Crystal record: PbVO2Se (P4/mmm)

This crystal was built from PbTiO2S (Pmm2; itself made from PbTiO3 by substitution) by replacing S by Se, then replacing Ti by Zr, then replacing Zr by V.

How was it computed?
PBE: plane-wave DFT (Quantum ESPRESSO), gave the structure
SevenNet-l3i5: machine-learned potential, relaxed for itself

Computing times, on virtual CPUs of a shared server
Method | k-points | One run
PBE (Quantum ESPRESSO) | 7×9×9 | 2.9 min on 8 CPUs
SevenNet-l3i5 | n/a | under 1 s on 1 CPU
One run is the wall time to compute the 5-atom cell from scratch, at fixed geometry with those k-points, plus any analysis of its bands, orbitals and charges, which differs between methods.

A machine-learned potential finds that this structure, once disturbed, distorts and gains at least 238 meV per atom. The density of states is a broadened average over interpolated bands, and can be 20% or more from the value at the Fermi level itself. The spins were started parallel, and another order may lie lower.

Where are the atoms?
{"space_group": "P4/mmm (No. 123)", "abc_angstrom": [3.955, 3.955, 5.159], "angles": [90, 90, 90], "sites": [["O", "2e", 0, 0.5, 0.5], ["Se", "1c", 0.5, 0.5, 0], ["V", "1d", 0.5, 0.5, 0.5], ["Pb", "1a", 0, 0, 0]]}

What does the calculation predict?
Property | Method and value
Formation energy (eV/atom) | PBE gives −1.180
Spin moment per atom (μB) | PBE gives 0.22
Volume per atom (Å³) | PBE gives 16.14, SevenNet-l3i5 gives 16.18
Bulk modulus (GPa) | SevenNet-l3i5 gives 73
Density of states at E_F (states/eV per atom) | PBE gives 0.36

It has no band gap in PBE, and the states at the Fermi level are mainly V d. Local-orbital LDA in the program CP2K disagrees on the volume per atom, giving 14.96 Å³.

What is known of its stability?
At 0 K, SevenNet-l3i5 finds it unstable, with imaginary vibration at the zone centre (down to 446i cm⁻¹).